Relaxed structures: Nb4GaC2P

In Nb4GaC2P, one Ga atom in 4 was replaced by Li or Sn. All runs used one cell of 32 atoms, in which the atoms and the lattice relaxed.

Li substituting for Ga in Nb4GaC2P (P-6m2), 1 in 4, relaxed in r2SCAN:
{"group": "P-6m2", "cell": {"a": 6.47, "c": 12.477}, "sites": [["C", "2h", "1/3", "2/3", 0.2616], ["C", "6n", 0.3363, 0.1682, 0.262], ["Ga", "3j", 0.0122, 0.5061, 0], ["Li", "1a", 0, 0, 0], ["Nb", "2g", 0, 0, 0.3606], ["Nb", "2i", "2/3", "1/3", 0.1687], ["Nb", "6n", 0.1671, 0.3343, 0.174], ["Nb", "6n", 0.5004, 0.0008, 0.3615], ["P", "1f", "2/3", "1/3", 0.5], ["P", "3k", 0.166, 0.3321, 0.5]]}

Li substituting for Ga in Nb4GaC2P (P-6m2), 1 in 4, relaxed in PBEsol:
{"group": "P-6m2", "cell": {"a": 6.405, "c": 12.448}, "sites": [["C", "2h", "1/3", "2/3", 0.2615], ["C", "6n", 0.3357, 0.1678, 0.2619], ["Ga", "3j", 0.01, 0.505, 0], ["Li", "1a", 0, 0, 0], ["Nb", "2g", 0, 0, 0.3602], ["Nb", "2i", "2/3", "1/3", 0.1691], ["Nb", "6n", 0.1672, 0.3345, 0.1734], ["Nb", "6n", 0.5004, 0.0008, 0.3611], ["P", "1f", "2/3", "1/3", 0.5], ["P", "3k", 0.1661, 0.3322, 0.5]]}

Sn substituting for Ga in Nb4GaC2P (P-6m2), 1 in 4, relaxed in r2SCAN:
{"group": "P-6m2", "cell": {"a": 6.491, "c": 12.525}, "sites": [["C", "2h", "1/3", "2/3", 0.2647], ["C", "6n", 0.3348, 0.1674, 0.2633], ["Ga", "3j", 0.0029, 0.5014, 0], ["Nb", "2g", 0, 0, 0.361], ["Nb", "2i", "2/3", "1/3", 0.1716], ["Nb", "6n", 0.1681, 0.3362, 0.1749], ["Nb", "6n", 0.5004, 0.0008, 0.3612], ["P", "1f", "2/3", "1/3", 0.5], ["P", "3k", 0.1664, 0.3328, 0.5], ["Sn", "1a", 0, 0, 0]]}

Sn substituting for Ga in Nb4GaC2P (P-6m2), 1 in 4, relaxed in PBEsol:
{"group": "P-6m2", "cell": {"a": 6.411, "c": 12.543}, "sites": [["C", "2h", "1/3", "2/3", 0.2649], ["C", "6n", 0.3345, 0.1673, 0.2635], ["Ga", "3j", 0.0022, 0.5011, 0], ["Nb", "2g", 0, 0, 0.361], ["Nb", "2i", "2/3", "1/3", 0.1717], ["Nb", "6n", 0.168, 0.3359, 0.1746], ["Nb", "6n", 0.5004, 0.0008, 0.3611], ["P", "1f", "2/3", "1/3", 0.5], ["P", "3k", 0.1664, 0.3329, 0.5], ["Sn", "1a", 0, 0, 0]]}
